Relaxed structures: CaZn2

Biaxial strain was applied to CaZn2 in the (0001) plane. Positive strain is tensile. The atoms and the rest of the lattice relaxed, so that the only stress is the imposed one.

CaZn2 (P6/mmm), -2% biaxial strain in the (0001) plane, relaxed in r2SCAN (VASP):
{"group": "P6/mmm", "cell": {"a": 4.349, "c": 3.924}, "sites": [["Ca", "1b", 0, 0, 0.5], ["Zn", "2c", "1/3", "2/3", 0]]}

CaZn2 (P6/mmm), -2% biaxial strain in the (0001) plane, relaxed in PBE (GPAW):
{"group": "P6/mmm", "cell": {"a": 4.421, "c": 3.878}, "sites": [["Ca", "1b", 0, 0, 0.5], ["Zn", "2c", "1/3", "2/3", 0]]}

CaZn2 (P6/mmm), -1% biaxial strain in the (0001) plane, relaxed in r2SCAN (VASP):
{"group": "P6/mmm", "cell": {"a": 4.393, "c": 3.855}, "sites": [["Ca", "1b", 0, 0, 0.5], ["Zn", "2c", "1/3", "2/3", 0]]}

CaZn2 (P6/mmm), -1% biaxial strain in the (0001) plane, relaxed in PBE (GPAW):
{"group": "P6/mmm", "cell": {"a": 4.466, "c": 3.812}, "sites": [["Ca", "1b", 0, 0, 0.5], ["Zn", "2c", "1/3", "2/3", 0]]}

CaZn2 (P6/mmm), +1% biaxial strain in the (0001) plane, relaxed in r2SCAN (VASP):
{"group": "P6/mmm", "cell": {"a": 4.482, "c": 3.705}, "sites": [["Ca", "1b", 0, 0, 0.5], ["Zn", "2c", "1/3", "2/3", 0]]}

CaZn2 (P6/mmm), +1% biaxial strain in the (0001) plane, relaxed in PBE (GPAW):
{"group": "P6/mmm", "cell": {"a": 4.556, "c": 3.68}, "sites": [["Ca", "1b", 0, 0, 0.5], ["Zn", "2c", "1/3", "2/3", 0]]}

CaZn2 (P6/mmm), +2% biaxial strain in the (0001) plane, relaxed in r2SCAN (VASP):
{"group": "P6/mmm", "cell": {"a": 4.527, "c": 3.655}, "sites": [["Ca", "1b", 0, 0, 0.5], ["Zn", "2c", "1/3", "2/3", 0]]}

CaZn2 (P6/mmm), +2% biaxial strain in the (0001) plane, relaxed in PBE (GPAW):
{"group": "P6/mmm", "cell": {"a": 4.602, "c": 3.648}, "sites": [["Ca", "1b", 0, 0, 0.5], ["Zn", "2c", "1/3", "2/3", 0]]}

CaZn2 (P6/mmm), +2% biaxial strain in the (0001) plane, other dimensions held, relaxed in r2SCAN (VASP):
{"group": "P6/mmm", "cell": {"a": 4.527, "c": 3.792}, "sites": [["Ca", "1b", 0, 0, 0.5], ["Zn", "2c", "1/3", "2/3", 0]]}

CaZn2 (P6/mmm), +2% biaxial strain in the (0001) plane, other dimensions held, relaxed in PBE (GPAW):
{"group": "P6/mmm", "cell": {"a": 4.602, "c": 3.732}, "sites": [["Ca", "1b", 0, 0, 0.5], ["Zn", "2c", "1/3", "2/3", 0]]}
